CrRu4NbN6 (P-3m1)

CrRu4NbN6 was derived from CrTi4NbN6 (P-3m1; itself made from TiN by substitution) by replacing Ti by Ru.

Structure relaxed by PBEsol in the program GPAW. Also run on that structure: LAK (VASP). Relaxed separately: the machine-learned potential PET-OMat-S.

Computing times, on virtual CPUs of a shared Intel Xeon server
Method | k-points | One run
PBEsol (GPAW) | 12×12×2 | 4.8 min on 8 CPUs
LAK (VASP) | 12×12×2 | not given
HSEsol (VASP) | 7×7×1 | not given
PET-OMat-S | n/a | under 1 s on 1 CPU
One run is the wall time to compute the 12-atom cell from scratch, at fixed geometry with those k-points, plus any analysis of its bands, orbitals and charges, which differs between methods.

A machine-learned potential finds that this structure, once disturbed, distorts and gains at least 195 meV per atom. The density of states is a broadened average over interpolated bands, and can be 20% or more from the value at the Fermi level itself. The spins were started parallel, and another order may lie lower.

The crystal is trigonal (P-3m1). Its primitive cell in extended XYZ format, in Å:
12
Lattice="0 2.7412 1.5826 0 -2.7412 1.5826 13.1124 0 0" pbc="T T T"
N 1.129 0.914 1.583
N 11.983 -0.914 1.583
N 9.923 0 0
N 7.663 0.914 1.583
N 5.449 -0.914 1.583
N 3.189 0 0
Ru 2.195 -0.914 1.583
Ru 10.917 0.914 1.583
Ru 8.558 -0.914 1.583
Ru 4.554 0.914 1.583
Cr 6.556 0 0
Nb 0 0 0

Property | Method and value
Formation energy (eV/atom) | PET-OMat-S gives 0.202
Spin moment per atom (μB) | PBEsol gives 0.10, LAK gives 0.10
Volume per atom (Å³) | PBEsol gives 9.48, PET-OMat-S gives 9.75
Bulk modulus (GPa) | PET-OMat-S gives 279
Density of states within 0.4 eV of E_F (states/eV per atom) | PBEsol gives 0.63, LAK gives 0.52

It has no band gap in PBEsol.

At 0 K, PET-OMat-S finds it unstable, with imaginary vibration at the zone centre (down to 207i cm⁻¹).